Computed properties of Sc8Te3Se9 (C2)

Sc8Te3Se9 was built from Sc2Te3 (Fddd) by replacing 75% of the Te by Se in an ordered pattern.

Structure relaxed by HSE06 in the program VASP. Relaxed separately: r2SCAN (VASP) and the machine-learned potential MACE-MPA-0.

Computing times, on virtual CPUs of a shared Intel Xeon server
Method | k-points | One run
HSE06 (VASP) | 2×2×2 | 23 min on 16 CPUs
r2SCAN (VASP) | 3×3×3 | 4.7 min on 6 CPUs
HLE17 (VASP) | 3×3×3 | 19 min on 2 CPUs
MACE-MPA-0 | n/a | under 1 s on 1 CPU
One run is the wall time to compute the 20-atom cell from scratch, at fixed geometry with those k-points, plus any analysis of its bands, orbitals and charges, which differs between methods. Semilocal runs correct the energies, forces and stresses of HSE06 (VASP) for a coarse k-mesh, and a single run's time leaves them out.

Spin-orbit coupling is left out of the properties listed below, though the crystal holds Te. The HSE06 k-mesh is coarse, which can put its gap about 0.1 eV off.

data_Sc8Te3Se9
_symmetry_space_group_name_H-M 'C2'
_symmetry_Int_Tables_number 5
_cell_length_a 11.109
_cell_length_b 7.867
_cell_length_c 12.936
_cell_angle_alpha 90
_cell_angle_beta 114.86
_cell_angle_gamma 90
loop_
_atom_site_label
_atom_site_fract_x
_atom_site_fract_y
_atom_site_fract_z
Sc1 0.4199 0.2641 0.3361
Sc2 0.0869 0.4958 0.1659
Sc3 0.2478 0.2352 0.0011
Sc4 0.2572 0.0058 0.496
Se1 0 0.5225 0.5
Se2 0 0.7297 0
Te1 0 0.0364 0.5
Se3 0 0.2555 0
Se4 0.1799 0.2654 0.3418
Se5 0.3247 0.4841 0.1574
Se6 0.1614 0.7449 0.3384
Te2 0.1695 0.4826 0.8232

At 0 K, MACE-MPA-0 finds no imaginary vibration in a supercell of 80 atoms. Its HSE06 energy of mixing from Sc2Te3 and Sc2Se3 in the Fddd structure is +17 meV/atom.

Property | HSE06 | r2SCAN | MACE-MPA-0
Band gap (eV) | 1.20 | 0.76 | n/a
Formation energy (eV/atom) | −1.826 | −1.831 | −1.595
Volume per atom (Å³) | 25.64 | 25.80 | 25.97
Bulk modulus (GPa) | n/a | n/a | 38

In HSE06 the gap is nearly direct; the valence edge is mainly Se p and Te p; the conduction edge is mainly Sc d. PBEsol in the program Quantum ESPRESSO disagrees on the band gap, giving 0.17 eV.